Relaxed structures: Ba2SrUO6

In Ba2SrUO6, every Sr atom was replaced by Ca, Zn or Pb. Each began in the structure of Ba2SrUO6, and the atoms and the lattice relaxed within its symmetry.

Ba2SrUO6 (Fm-3m), unstable to distortion according to a learned potential, relaxed in HSE06:
{"group": "Fm-3m", "cell": {"a": 8.891}, "sites": [["Ba", "8c", 0.25, 0.25, 0.25], ["O", "24e", 0, 0, 0.2315], ["Sr", "4b", 0, 0, 0.5], ["U", "4a", 0, 0, 0]]}

Ba2SrUO6 (Fm-3m), unstable to distortion according to a learned potential, relaxed in PBEsol:
{"group": "Fm-3m", "cell": {"a": 8.852}, "sites": [["Ba", "8c", 0.25, 0.25, 0.25], ["O", "24e", 0, 0, 0.2333], ["Sr", "4b", 0, 0, 0.5], ["U", "4a", 0, 0, 0]]}

Ba2SrUO6 (Fm-3m), unstable to distortion according to a learned potential, relaxed in r2SCAN:
{"group": "Fm-3m", "cell": {"a": 8.913}, "sites": [["Ba", "8c", 0.25, 0.25, 0.25], ["O", "24e", 0, 0, 0.2326], ["Sr", "4b", 0, 0, 0.5], ["U", "4a", 0, 0, 0]]}

Ba2CaUO6 (Fm-3m), unstable to distortion according to a learned potential, relaxed in PBEsol:
{"group": "Fm-3m", "cell": {"a": 8.641}, "sites": [["Ba", "8c", 0.25, 0.25, 0.25], ["Ca", "4b", 0, 0, 0.5], ["O", "24e", 0, 0, 0.2392], ["U", "4a", 0, 0, 0]]}

Ba2CaUO6 (Fm-3m), unstable to distortion according to a learned potential, relaxed in r2SCAN:
{"group": "Fm-3m", "cell": {"a": 8.7}, "sites": [["Ba", "8c", 0.25, 0.25, 0.25], ["Ca", "4b", 0, 0, 0.5], ["O", "24e", 0, 0, 0.2385], ["U", "4a", 0, 0, 0]]}

Ba2PbUO6 (Fm-3m), unstable to distortion according to a learned potential, relaxed in HSE06:
{"group": "Fm-3m", "cell": {"a": 8.95}, "sites": [["Ba", "8c", 0.25, 0.25, 0.25], ["O", "24e", 0, 0, 0.2299], ["Pb", "4b", 0, 0, 0.5], ["U", "4a", 0, 0, 0]]}
